Ru4GeSi3 (R3)

Ru4GeSi3 was modelled from Co4GeSi3 (R3; itself made from CoSi by substitution) by replacing Co by Ru.

Method
VASP relaxed the cell in PBE, with PBE PAW potentials (Si, Ge_d, Ru_pv), a 500 eV cutoff, Gaussian smearing of 0.1 eV. A copy was also relaxed with the machine-learned potential PET-OMat-S.

Computing times, on virtual CPUs of a shared server
Method | k-points | One run
PBE (VASP) | 8×8×8 | 3.8 min on 1 CPU
PET-OMat-S | n/a | under 1 s on 1 CPU
One run is the wall time to compute the 8-atom cell from scratch, at fixed geometry with those k-points, plus any analysis of its bands, orbitals and charges, which differs between methods.

Structure
The crystal is trigonal (R3). Its primitive cell in fractional coordinates:
a, b, c = 4.777, 4.777, 4.777 Å; α, β, γ = 89.48°, 89.48°, 89.48°
Si 0.8337 0.3394 0.6635
Si 0.6635 0.8337 0.3394
Si 0.3394 0.6635 0.8337
Ru 0.1283 0.6302 0.3755
Ru 0.3755 0.1283 0.6302
Ru 0.6302 0.3755 0.1283
Ru 0.8686 0.8686 0.8686
Ge 0.1609 0.1609 0.1609

Properties
Property | Method and value
Band gap (eV) | PBE gives 0.18
Formation energy (eV/atom) | PBE gives −0.527, PET-OMat-S gives −0.514
Volume per atom (Å³) | PBE gives 13.62, PET-OMat-S gives 13.61
Bulk modulus (GPa) | PET-OMat-S gives 187

Stability
At 0 K, PET-OMat-S finds no imaginary vibration in a supercell of 64 atoms.